Relaxed structures: NaMnP

In NaMnP, every P atom was replaced by As or Sb. Each began in the structure of NaMnP, and the atoms and the lattice relaxed within its symmetry.

NaMnAs (P4/nmm), spin-polarized, not the ground state, relaxed in PBE (VASP):
{"group": "P4/nmm", "origin": 2, "cell": {"a": 3.869, "c": 7.408}, "sites": [["As", "2c", 0.25, 0.25, 0.7995], ["Mn", "2a", 0.25, 0.75, 0], ["Na", "2c", 0.25, 0.25, 0.3536]]}

NaMnSb (P4/nmm), spin-polarized, not the ground state, relaxed in PBE (VASP):
{"group": "P4/nmm", "origin": 2, "cell": {"a": 4.424, "c": 7.48}, "sites": [["Mn", "2a", 0.25, 0.75, 0], ["Na", "2c", 0.25, 0.25, 0.3452], ["Sb", "2c", 0.25, 0.25, 0.7832]]}

NaMnAs (P4/nmm), held on the lattice of NaMnP, spin-polarized, relaxed in PBE (VASP):
{"group": "P4/nmm", "origin": 2, "cell": {"a": 3.755, "c": 7.083}, "sites": [["As", "2c", 0.25, 0.25, 0.7889], ["Mn", "2a", 0.25, 0.75, 0], ["Na", "2c", 0.25, 0.25, 0.361]]}
